Relaxed structures: Pt3SSe5

In Pt3SSe5, every Pt atom was replaced by Ti or Sn. Each began in the structure of Pt3SSe5, and the atoms and the lattice relaxed within its symmetry.

Sn3SSe5 (P3m1), relaxed in PBE+D3(BJ) (VASP):
{"group": "P3m1", "cell": {"a": 3.812, "c": 17.926}, "sites": [["S", "1b", "1/3", "2/3", 0.2473], ["Se", "1b", "1/3", "2/3", 0.5763], ["Se", "1b", "1/3", "2/3", 0.9142], ["Se", "1c", "2/3", "1/3", 0.093], ["Se", "1c", "2/3", "1/3", 0.4166], ["Se", "1c", "2/3", "1/3", 0.7553], ["Sn", "1a", 0, 0, 0.0038], ["Sn", "1a", 0, 0, 0.3276], ["Sn", "1a", 0, 0, 0.6659]]}

Sn3SSe5 (P3m1), held on the lattice of Pt3SSe5, relaxed in PBE+D3(BJ) (VASP):
{"group": "P3m1", "cell": {"a": 3.74, "c": 14.354}, "sites": [["S", "1b", "1/3", "2/3", 0.2299], ["Se", "1b", "1/3", "2/3", 0.5594], ["Se", "1b", "1/3", "2/3", 0.8999], ["Se", "1c", "2/3", "1/3", 0.1116], ["Se", "1c", "2/3", "1/3", 0.4304], ["Se", "1c", "2/3", "1/3", 0.7721], ["Sn", "1a", 0, 0, 0.0064], ["Sn", "1a", 0, 0, 0.3247], ["Sn", "1a", 0, 0, 0.6656]]}
